Relaxed structures: Tl2InTiCl6

In Tl2InTiCl6, a fraction x of the Tl atoms was replaced by K. Every composition used one cell of 10 atoms with 2 of these sites, and the atoms and the lattice relaxed.

Tl2InTiCl6 (R-3), spin-polarized, relaxed in vdW-DF (SIESTA):
{"group": "R-3", "cell": {"a": 7.966, "c": 17.015}, "sites": [["Cl", "18f", 0.0434, 0.272, 0.5836], ["In", "3a", 0, 0, 0], ["Ti", "3b", 0, 0, 0.5], ["Tl", "6c", 0, 0, 0.2543]]}

KTlInTiCl6 (R3), spin-polarized, relaxed in r2SCAN (our DFT code):
{"group": "R3", "cell": {"a": 7.808, "c": 16.784}, "sites": [["Cl", "9b", 0.0381, 0.2727, 0.5834], ["Cl", "9b", 0.1031, 0.7147, 0.0847], ["In", "3a", 0, 0, 0.9954], ["K", "3a", 0, 0, 0.2637], ["Ti", "3a", 0, 0, 0.4996], ["Tl", "3a", 0, 0, 0.7371]]}

KTlInTiCl6 (R3), spin-polarized, relaxed in HISS (our DFT code):
{"group": "R3", "cell": {"a": 7.809, "c": 17.328}, "sites": [["Cl", "9b", 0.0362, 0.271, 0.5811], ["Cl", "9b", 0.1039, 0.7128, 0.0865], ["In", "3a", 0, 0, 0.9973], ["K", "3a", 0, 0, 0.271], ["Ti", "3a", 0, 0, 0.4997], ["Tl", "3a", 0, 0, 0.7292]]}

KTlInTiCl6 (R3), spin-polarized, relaxed in vdW-DF (SIESTA):
{"group": "R3", "cell": {"a": 7.895, "c": 17.167}, "sites": [["Cl", "9b", 0.0343, 0.2714, 0.5825], ["Cl", "9b", 0.1027, 0.7117, 0.0841], ["In", "3a", 0, 0, 0.9966], ["K", "3a", 0, 0, 0.2593], ["Ti", "3a", 0, 0, 0.4999], ["Tl", "3a", 0, 0, 0.7444]]}

K2InTiCl6 (R-3), spin-polarized, relaxed in r2SCAN (our DFT code):
{"group": "R-3", "cell": {"a": 7.727, "c": 17.19}, "sites": [["Cl", "18f", 0.0405, 0.2778, 0.5806], ["In", "3a", 0, 0, 0], ["K", "6c", 0, 0, 0.2689], ["Ti", "3b", 0, 0, 0.5]]}

K2InTiCl6 (R-3), spin-polarized, relaxed in HSE06 (our DFT code):
{"group": "R-3", "cell": {"a": 7.755, "c": 17.702}, "sites": [["Cl", "18f", 0.0371, 0.2749, 0.5788], ["In", "3a", 0, 0, 0], ["K", "6c", 0, 0, 0.2744], ["Ti", "3b", 0, 0, 0.5]]}

K2InTiCl6 (R-3), spin-polarized, relaxed in vdW-DF (SIESTA):
{"group": "R-3", "cell": {"a": 7.845, "c": 17.166}, "sites": [["Cl", "18f", 0.0356, 0.2764, 0.5812], ["In", "3a", 0, 0, 0], ["K", "6c", 0, 0, 0.261], ["Ti", "3b", 0, 0, 0.5]]}
